Relaxed structures: GeSi5N8

In GeSi5N8, every Ge atom was replaced by Hf or Pb. Each began in the structure of GeSi5N8, and the atoms and the lattice relaxed within its symmetry.

HfSi5N8 (R-3m), relaxed in r2SCAN (VASP):
{"group": "R-3m", "cell": {"a": 5.629, "c": 14.004}, "sites": [["Hf", "3a", 0, 0, 0], ["N", "6c", 0, 0, 0.2423], ["N", "18h", 0.0026, 0.5013, 0.7599], ["Si", "6c", 0, 0, 0.3811], ["Si", "9d", 0, 0.5, 0.5]]}

PbSi5N8 (R-3m), relaxed in r2SCAN (VASP):
{"group": "R-3m", "cell": {"a": 5.648, "c": 14.281}, "sites": [["N", "6c", 0, 0, 0.2451], ["N", "18h", 0.0014, 0.5007, 0.7637], ["Pb", "3a", 0, 0, 0], ["Si", "6c", 0, 0, 0.3828], ["Si", "9d", 0, 0.5, 0.5]]}

HfSi5N8 (R-3m), held on the lattice of GeSi5N8, relaxed in r2SCAN (VASP):
{"group": "R-3m", "cell": {"a": 5.519, "c": 13.583}, "sites": [["Hf", "3a", 0, 0, 0], ["N", "6c", 0, 0, 0.244], ["N", "18h", 0.0013, 0.5006, 0.7603], ["Si", "6c", 0, 0, 0.3796], ["Si", "9d", 0, 0.5, 0.5]]}
